Relaxed structures: SrCu2SiS3Se

Biaxial strain was applied to SrCu2SiS3Se in the (001) plane. Positive strain is tensile. Indices refer to the conventional cell of the ordered crystal (P1). The atoms and the rest of the lattice relaxed, so that the only stress is the imposed one.

SrCu2SiS3Se (P1), relaxed in r2SCAN:
8
Lattice="-5.9581 -0.0382 0.0915 2.8314 -5.2816 -0.0598 1.3234 2.7698 5.3905" pbc="T T T"
Cu -5.644 0.028 0.517
Si -2.55 -2.213 0.993
S -0.421 -1.958 1.016
S -3.386 -0.236 0.999
Cu 0.768 -3.857 1.559
Se 2.731 -3.324 2.754
Sr 1.085 -0.846 3.711
S -1.842 -0.584 4.691

SrCu2SiS3Se (P1), -0.8% biaxial strain in the (001) plane, relaxed in r2SCAN:
8
Lattice="-5.9095 -0.0382 0.0836 2.808 -5.2392 -0.0548 1.3181 2.7465 5.4298" pbc="T T T"
Cu -5.607 0.045 0.527
Si -2.533 -2.2 0.996
S -0.41 -1.947 1.007
S -3.362 -0.229 1.013
Cu 0.788 -3.826 1.558
Se 2.73 -3.305 2.779
Sr 1.068 -0.855 3.741
S -1.843 -0.572 4.723

SrCu2SiS3Se (P1), -0.8% biaxial strain in the (001) plane, relaxed in PBEsol:
8
Lattice="-5.8024 0 0.01 2.7908 -5.205 -0.0054 1.3435 2.6961 5.3642" pbc="T T T"
Cu -5.431 0.104 0.508
S -0.365 -1.933 0.931
Si -2.494 -2.175 1.014
S -3.264 -0.171 1.062
Cu 1.002 -3.73 1.276
Se 2.712 -3.315 2.889
Sr 0.986 -0.924 3.677
S -1.866 -0.602 4.685

SrCu2SiS3Se (P1), +0.8% biaxial strain in the (001) plane, relaxed in r2SCAN:
8
Lattice="-6.0055 -0.0386 0.1033 2.854 -5.3239 -0.0689 1.3252 2.7951 5.3533" pbc="T T T"
Cu -5.678 0.011 0.509
Si -2.568 -2.225 0.993
S -0.433 -1.97 1.024
S -3.409 -0.243 0.991
Cu 0.75 -3.887 1.553
Se 2.732 -3.341 2.73
Sr 1.094 -0.837 3.681
S -1.847 -0.593 4.662

SrCu2SiS3Se (P1), +0.8% biaxial strain in the (001) plane, relaxed in PBEsol:
8
Lattice="-5.8963 0.0002 -0.0061 2.8362 -5.2891 0.0006 1.3801 2.7414 5.3034" pbc="T T T"
Cu -5.506 0.071 0.473
S -0.374 -1.964 0.941
Si -2.517 -2.193 0.999
S -3.307 -0.183 1.009
Cu 0.996 -3.802 1.261
Se 2.72 -3.344 2.862
Sr 1.025 -0.899 3.629
S -1.855 -0.632 4.645

SrCu2SiS3Se (P1), +1.6% biaxial strain in the (001) plane, relaxed in r2SCAN:
8
Lattice="-6.0526 -0.0389 0.1172 2.8758 -5.366 -0.0816 1.3245 2.8227 5.3188" pbc="T T T"
Cu -5.71 -0.006 0.504
Si -2.587 -2.238 0.991
S -0.446 -1.981 1.029
S -3.432 -0.249 0.981
Cu 0.729 -3.914 1.551
Se 2.733 -3.355 2.704
Sr 1.099 -0.829 3.651
S -1.854 -0.598 4.633

SrCu2SiS3Se (P1), +1.6% biaxial strain in the (001) plane, relaxed in PBEsol:
8
Lattice="-5.9423 -0.0002 0.0013 2.8581 -5.3308 0.0115 1.3834 2.7487 5.2577" pbc="T T T"
Cu -5.584 0.114 0.534
S -0.375 -1.964 0.94
Si -2.522 -2.214 0.959
S -3.342 -0.207 0.972
Cu 0.886 -3.834 1.391
Se 2.749 -3.409 2.793
Sr 1.087 -0.927 3.613
S -1.807 -0.653 4.555

SrCu2SiS3Se (P1), +1.6% biaxial strain in the (001) plane, other dimensions held, relaxed in r2SCAN:
8
Lattice="-6.053 -0.0389 0.0926 2.8764 -5.3661 -0.061 1.3462 2.8142 5.3913" pbc="T T T"
Cu -5.705 -0.003 0.508
Si -2.585 -2.243 0.997
S -0.442 -1.985 1.031
S -3.428 -0.252 0.989
Cu 0.74 -3.913 1.559
Se 2.732 -3.359 2.739
Sr 1.117 -0.827 3.708
S -1.831 -0.615 4.711

SrCu2SiS3Se (P1), +1.6% biaxial strain in the (001) plane, other dimensions held, relaxed in PBEsol:
8
Lattice="-5.9431 0.0002 0.0005 2.8587 -5.3311 -0.0006 1.3851 2.7611 5.3322" pbc="T T T"
Cu -5.542 0.05 0.476
Si -2.533 -2.205 1.013
S -0.382 -1.983 0.953
S -3.331 -0.191 1.01
Cu 0.995 -3.84 1.259
Se 2.72 -3.351 2.866
Sr 1.032 -0.883 3.647
S -1.863 -0.653 4.702
